Trigonal AuInTe2 from first principles

The starting structure is that of CdS (P6_3mc), with S replaced by Te and Cd replaced by equal parts of Au and In in one ordered arrangement.

How was it computed?
We optimised the atoms and lattice with plane-wave PBEsol in GPAW, keeping the symmetry. For comparison we relaxed it with the machine-learned potential MACE-MPA-0.

Computing times, on virtual CPUs of a shared server
Method | k-points | One run
PBEsol (GPAW) | 10×10×5 | 72 s on 2 CPUs
MACE-MPA-0 | n/a | under 1 s on 1 CPU
One run is the wall time to compute the 4-atom cell from scratch, at fixed geometry with those k-points, plus any analysis of its bands, orbitals and charges, which differs between methods.

The density of states is a broadened average over interpolated bands, and can be 20% or more from the value at the Fermi level itself. The Fermi velocity is from interpolated bands, which at times puts it 10 to 20% too low.

Where are the atoms?
The crystal is trigonal (P3m1). Its primitive cell in extended XYZ format, in Å:
4
Lattice="4.5378 0 0 -2.2689 3.9299 0 0 0 7.3415" pbc="T T T"
In 2.269 1.31 0.191
Te 0 0 6.305
Te 2.269 1.31 2.961
Au 0 0 3.421

What does the calculation predict?
Property | Method and value
Formation energy (eV/atom) | PBEsol gives −0.140, MACE-MPA-0 gives −0.244
Volume per atom (Å³) | PBEsol gives 32.73, MACE-MPA-0 gives 35.96
Bulk modulus (GPa) | PBEsol gives 49
Density of states at E_F (states/eV per atom) | PBEsol gives 0.24
Shear modulus (GPa) | PBEsol gives 11
Debye temperature from elasticity (K) | PBEsol gives 130
Highest phonon at Γ (cm⁻¹) | PBEsol gives 171, MACE-MPA-0 gives 164
Mean Fermi velocity (10⁵ m/s) | PBEsol gives 3.3

It has no band gap in PBEsol.

What is known of its stability?
At 0 K, PBEsol finds no imaginary vibration at the zone centre, though MACE-MPA-0 finds almost no stiffness against one strain.